Relaxed structures: CoPd3Ni2

A uniaxial stress strained CoPd3Ni2 along [001]. Positive strain is tensile. Indices refer to the conventional cell of the ordered crystal (C2/m). The atoms and the rest of the lattice relaxed, so that the only stress is the imposed one.

CoPd3Ni2 (C2/m), -1.5% uniaxial strain along [001], spin-polarized, relaxed in LDA (VASP):
{"group": "C2/m", "cell": {"a": 13.505, "b": 2.646, "c": 4.346, "beta": 107.92}, "sites": [["Co", "2a", 0, 0, 0], ["Ni", "4i", 0.163, 0.5, 0.323], ["Pd", "2d", 0, 0.5, 0.5], ["Pd", "4i", 0.1673, 0, 0.8287]]}

CoPd3Ni2 (C2/m), -3% uniaxial strain along [001], spin-polarized, relaxed in LDA (VASP):
{"group": "C2/m", "cell": {"a": 13.551, "b": 2.669, "c": 4.28, "beta": 108.15}, "sites": [["Co", "2a", 0, 0, 0], ["Ni", "4i", 0.1626, 0.5, 0.3219], ["Pd", "2d", 0, 0.5, 0.5], ["Pd", "4i", 0.1674, 0, 0.8279]]}

CoPd3Ni2 (C2/m), -4.5% uniaxial strain along [001], spin-polarized, relaxed in LDA (VASP):
{"group": "C2/m", "cell": {"a": 13.522, "b": 2.7, "c": 4.213, "beta": 107.67}, "sites": [["Co", "2a", 0, 0, 0], ["Ni", "4i", 0.1624, 0.5, 0.0039], ["Pd", "2d", 0, 0.5, 0.5], ["Pd", "4i", 0.1674, 0, 0.5076]]}

CoPd3Ni2 (C2/m), -4.5% uniaxial strain along [001], other dimensions held, spin-polarized, relaxed in LDA (VASP):
{"group": "C2/m", "cell": {"a": 13.404, "b": 2.627, "c": 4.214, "beta": 107.03}, "sites": [["Co", "2a", 0, 0, 0], ["Ni", "4i", 0.1624, 0.5, 0.3202], ["Pd", "2d", 0, 0.5, 0.5], ["Pd", "4i", 0.1676, 0, 0.8262]]}
